Relaxed structures: CdSnO3

The crystal structure of CdSnO3 was changed from Cm to R-3 or Pnma. The composition was held, and the atoms and the lattice relaxed within each structure's symmetry.

CdSnO3 (Cm), unstable to distortion according to a learned potential, relaxed in r2SCAN (VASP):
{"group": "Cm", "cell": {"a": 14.119, "b": 3.205, "c": 5.552, "beta": 91.36}, "sites": [["Cd", "2a", 0.0463, 0, 0.8392], ["Cd", "2a", 0.3101, 0, 0.7789], ["O", "2a", 0.0367, 0.5, 0.1564], ["O", "2a", 0.1375, 0, 0.5219], ["O", "2a", 0.1962, 0, 0.0618], ["O", "2a", 0.3052, 0.5, 0.4648], ["O", "2a", 0.3923, 0.5, 0.9879], ["O", "2a", 0.4589, 0, 0.5638], ["Sn", "2a", 0.1754, 0.5, 0.3001], ["Sn", "2a", 0.4416, 0.5, 0.3253]]}

CdSnO3 (Cm), unstable to distortion according to a learned potential, relaxed in LDA (CP2K):
{"group": "Cm", "cell": {"a": 14.01, "b": 3.18, "c": 5.486, "beta": 91.07}, "sites": [["Cd", "2a", 0.0478, 0, 0.8395], ["Cd", "2a", 0.3101, 0, 0.781], ["O", "2a", 0.0382, 0.5, 0.1536], ["O", "2a", 0.1373, 0, 0.5232], ["O", "2a", 0.1972, 0, 0.0629], ["O", "2a", 0.3037, 0.5, 0.4683], ["O", "2a", 0.3943, 0.5, 0.9844], ["O", "2a", 0.4568, 0, 0.5609], ["Sn", "2a", 0.1751, 0.5, 0.3016], ["Sn", "2a", 0.4396, 0.5, 0.3247]]}

CdSnO3 (Pnma), relaxed in LDA (CP2K):
{"group": "Pnma", "cell": {"a": 5.535, "b": 7.854, "c": 5.446}, "sites": [["Cd", "4c", 0.0428, 0.25, 0.9896], ["O", "4c", 0.0531, 0.75, 0.6132], ["O", "8d", 0.1977, 0.5613, 0.1941], ["Sn", "4b", 0, 0, 0.5]]}
